Relaxed structures: BaSc2HfO6

In BaSc2HfO6, every Sc atom was replaced by Ti, Y, La or Bi. Each began in the structure of BaSc2HfO6, and the atoms and the lattice relaxed within its symmetry.

BaSc2HfO6 (R32), unstable to distortion according to a learned potential, relaxed in PBEsol (VASP):
{"group": "R32", "cell": {"a": 5.664, "c": 13.968}, "sites": [["Ba", "3b", 0, 0, 0.5], ["Hf", "3a", 0, 0, 0], ["O", "9d", 0, 0.35, 0], ["O", "9e", 0, 0.5562, 0.5], ["Sc", "6c", 0, 0, 0.2476]]}

BaTi2HfO6 (R32), spin-polarized, unstable to distortion according to a learned potential, relaxed in PBEsol (VASP):
{"group": "R32", "cell": {"a": 5.582, "c": 13.301}, "sites": [["Ba", "3b", 0, 0, 0.5], ["Hf", "3a", 0, 0, 0], ["O", "9d", 0, 0.3624, 0], ["O", "9e", 0, 0.5488, 0.5], ["Ti", "6c", 0, 0, 0.2429]]}

BaBi2HfO6 (R32), unstable to distortion according to a learned potential, relaxed in PBE (CP2K):
{"group": "R32", "cell": {"a": 6.262, "c": 15.599}, "sites": [["Ba", "3b", 0, 0, 0.5], ["Bi", "6c", 0, 0, 0.2471], ["Hf", "3a", 0, 0, 0], ["O", "9d", 0, 0.3092, 0], ["O", "9e", 0, 0.5853, 0.5]]}

BaTi2HfO6 (R32), held on the lattice of BaSc2HfO6, spin-polarized, relaxed in PBEsol (VASP):
{"group": "R32", "cell": {"a": 5.664, "c": 13.968}, "sites": [["Ba", "3b", 0, 0, 0.5], ["Hf", "3a", 0, 0, 0], ["O", "9d", 0, 0.3558, 0], ["O", "9e", 0, 0.5462, 0.5], ["Ti", "6c", 0, 0, 0.2404]]}
